Computed properties of Sn2GePb (P-6m2)

Sn2GePb was built from Sn2GeSi (P-6m2; itself made from Ge by substitution) by replacing Si by Pb.

Method
Structure relaxed by r2SCAN in the program VASP. Relaxed separately: the machine-learned potential PET-OMAD-S.

Computing times, on virtual CPUs of a shared Intel Xeon server
Method | k-points | One run
r2SCAN (VASP) | 9×9×3 | 5 min on 4 CPUs
MS2 (VASP) | 9×9×3 | 5.4 min on 1 CPU
mBEEF (VASP) | 9×9×3 | 5.3 min on 2 CPUs
PET-OMAD-S | n/a | under 1 s on 1 CPU
One run is the wall time to compute the 8-atom cell from scratch, at fixed geometry with those k-points, plus any analysis of its bands, orbitals and charges, which differs between methods.

The density of states is a broadened average over interpolated bands, and can be 20% or more from the value at the Fermi level itself.

Structure
Hexagonal, P-6m2 (No. 187), with a = 4.535 Å, c = 15.061 Å
Pb 2i (2/3, 1/3, 0.4011)
Ge 2g (0, 0, 0.1499)
Sn 2g (0, 0, 0.3257), 2h (1/3, 2/3, 0.0959)

Properties
Method | Formation energy (eV/atom) | Volume per atom (Å³) | Bulk modulus (GPa) | Density of states at E_F (states/eV per atom)
r2SCAN | 0.132 | 33.53 | n/a | 0.15
PET-OMAD-S | 0.133 | 33.09 | 40 | n/a

It has no band gap in r2SCAN.

Stability
At 0 K, PET-OMAD-S finds no imaginary vibration in a supercell of 32 atoms. In r2SCAN it is unstable against its elements.